Relaxed structures: SnGeO4

Biaxial strain was applied to SnGeO4 in the (001) plane. Positive strain is tensile. Indices refer to the conventional cell of the ordered crystal (Cmmm). On the tetragonal axes of the simpler crystal in which Ge and Sn aren't told apart, (001) is of the type {001}. The atoms and the rest of the lattice relaxed, so that the only stress is the imposed one.

SnGeO4 (Cmmm), -2% biaxial strain in the (001) plane, relaxed in PBE (VASP):
{"group": "Cmmm", "cell": {"a": 6.396, "b": 6.512, "c": 3.132}, "sites": [["Ge", "2a", 0, 0, 0], ["O", "4g", 0.2078, 0.5, 0], ["O", "4j", 0, 0.1835, 0.5], ["Sn", "2c", 0, 0.5, 0.5]]}

SnGeO4 (Cmmm), -1% biaxial strain in the (001) plane, relaxed in PBE (VASP):
{"group": "Cmmm", "cell": {"a": 6.462, "b": 6.579, "c": 3.108}, "sites": [["Ge", "2a", 0, 0, 0], ["O", "4g", 0.2077, 0.5, 0], ["O", "4j", 0, 0.1832, 0.5], ["Sn", "2c", 0, 0.5, 0.5]]}

SnGeO4 (Cmmm), +1% biaxial strain in the (001) plane, relaxed in PBE (VASP):
{"group": "Cmmm", "cell": {"a": 6.592, "b": 6.712, "c": 3.067}, "sites": [["Ge", "2a", 0, 0, 0], ["O", "4g", 0.207, 0.5, 0], ["O", "4j", 0, 0.1822, 0.5], ["Sn", "2c", 0, 0.5, 0.5]]}

SnGeO4 (Cmmm), +2% biaxial strain in the (001) plane, relaxed in PBE (VASP):
{"group": "Cmmm", "cell": {"a": 6.658, "b": 6.778, "c": 3.048}, "sites": [["Ge", "2a", 0, 0, 0], ["O", "4g", 0.2064, 0.5, 0], ["O", "4j", 0, 0.1814, 0.5], ["Sn", "2c", 0, 0.5, 0.5]]}

SnGeO4 (Cmmm), +2% biaxial strain in the (001) plane, other dimensions held, relaxed in PBE (VASP):
{"group": "Cmmm", "cell": {"a": 6.658, "b": 6.778, "c": 3.086}, "sites": [["Ge", "2a", 0, 0, 0], ["O", "4g", 0.206, 0.5, 0], ["O", "4j", 0, 0.1813, 0.5], ["Sn", "2c", 0, 0.5, 0.5]]}
